Relaxed structures: In4Se3S

In In4Se3S, every In atom was replaced by Al or Ga. Each began in the structure of In4Se3S, and the atoms and the lattice relaxed within its symmetry.

In4Se3S (Pm), relaxed in PBE+D3(BJ) (Quantum ESPRESSO):
{"group": "Pm", "cell": {"a": 6.916, "b": 3.996, "c": 8.544, "beta": 105.6}, "sites": [["In", "1a", 0.1118, 0, 0.3371], ["In", "1a", 0.9957, 0, 0.998], ["In", "1b", 0.5018, 0.5, 0.994], ["In", "1b", 0.6116, 0.5, 0.3331], ["S", "1a", 0.6204, 0, 0.8578], ["Se", "1a", 0.8288, 0, 0.4931], ["Se", "1b", 0.1124, 0.5, 0.8395], ["Se", "1b", 0.3328, 0.5, 0.4936]]}

In4Se3S (Pm), relaxed in LDA (VASP):
{"group": "Pm", "cell": {"a": 6.823, "b": 3.942, "c": 8.399, "beta": 105.65}, "sites": [["In", "1a", 0.1117, 0, 0.3372], ["In", "1a", 0.9955, 0, 0.9977], ["In", "1b", 0.502, 0.5, 0.994], ["In", "1b", 0.6118, 0.5, 0.3335], ["S", "1a", 0.6199, 0, 0.8562], ["Se", "1a", 0.8294, 0, 0.4946], ["Se", "1b", 0.1121, 0.5, 0.8382], ["Se", "1b", 0.333, 0.5, 0.4947]]}

Ga4Se3S (Pm), relaxed in LDA (VASP):
{"group": "Pm", "cell": {"a": 6.36, "b": 3.675, "c": 8.048, "beta": 105.2}, "sites": [["Ga", "1a", 0.106, 0, 0.3214], ["Ga", "1a", 0.999, 0, 0.0118], ["Ga", "1b", 0.5084, 0.5, 0.01], ["Ga", "1b", 0.6076, 0.5, 0.3197], ["S", "1a", 0.6269, 0, 0.878], ["Se", "1a", 0.8229, 0, 0.4734], ["Se", "1b", 0.1198, 0.5, 0.8598], ["Se", "1b", 0.3248, 0.5, 0.4721]]}
